Relaxed structures: LiMgSc8Cd2Zn4

In LiMgSc8Cd2Zn4, every Li atom was replaced by Al or Ca. Each began in the structure of LiMgSc8Cd2Zn4, and the atoms and the lattice relaxed within its symmetry.

MgAlSc8Cd2Zn4 (P2/m), relaxed in PBEsol (VASP):
{"group": "P2/m", "cell": {"a": 8.315, "b": 4.782, "c": 8.324, "beta": 109.7}, "sites": [["Al", "1a", 0, 0, 0], ["Cd", "1f", 0, 0.5, 0.5], ["Cd", "1g", 0.5, 0, 0.5], ["Mg", "1e", 0.5, 0.5, 0], ["Sc", "2m", 0.121, 0, 0.3694], ["Sc", "2m", 0.368, 0, 0.1239], ["Sc", "2n", 0.1191, 0.5, 0.8762], ["Sc", "2n", 0.372, 0.5, 0.6228], ["Zn", "2m", 0.2599, 0, 0.76], ["Zn", "2n", 0.2547, 0.5, 0.2443]]}

CaMgSc8Cd2Zn4 (P2/m), relaxed in PBEsol (VASP):
{"group": "P2/m", "cell": {"a": 8.462, "b": 4.85, "c": 8.521, "beta": 109.79}, "sites": [["Ca", "1a", 0, 0, 0], ["Cd", "1f", 0, 0.5, 0.5], ["Cd", "1g", 0.5, 0, 0.5], ["Mg", "1e", 0.5, 0.5, 0], ["Sc", "2m", 0.1332, 0, 0.393], ["Sc", "2m", 0.3915, 0, 0.1382], ["Sc", "2n", 0.1325, 0.5, 0.8577], ["Sc", "2n", 0.3763, 0.5, 0.6212], ["Zn", "2m", 0.2525, 0, 0.7706], ["Zn", "2n", 0.2404, 0.5, 0.2304]]}
